Relaxed structures: Bi2GeTe4

In Bi2GeTe4, every Bi atom was replaced by Ga, In or Sb. Each began in the structure of Bi2GeTe4, and the atoms and the lattice relaxed within its symmetry.

In2GeTe4 (I-4m2), unstable to distortion according to a learned potential, relaxed in PBEsol (GPAW):
{"group": "I-4m2", "cell": {"a": 5.95, "c": 11.593}, "sites": [["Ge", "2a", 0, 0, 0], ["In", "2b", 0, 0, 0.5], ["In", "2d", 0, 0.5, 0.75], ["Te", "4e", 0, 0, 0.2464], ["Te", "4f", 0, 0.5, 0.0026]]}

In2GeTe4 (I-4m2), held on the lattice of Bi2GeTe4, relaxed in r2SCAN (VASP):
{"group": "I-4m2", "cell": {"a": 6.203, "c": 12.223}, "sites": [["Ge", "2a", 0, 0, 0], ["In", "2b", 0, 0, 0.5], ["In", "2d", 0, 0.5, 0.75], ["Te", "4e", 0, 0, 0.2492], ["Te", "4f", 0, 0.5, 0.5103]]}

In2GeTe4 (I-4m2), held on the lattice of Bi2GeTe4, relaxed in PBEsol (GPAW):
{"group": "I-4m2", "cell": {"a": 6.126, "c": 12.034}, "sites": [["Ge", "2a", 0, 0, 0], ["In", "2b", 0, 0, 0.5], ["In", "2d", 0, 0.5, 0.75], ["Te", "4e", 0, 0, 0.2476], ["Te", "4f", 0, 0.5, 0.5074]]}
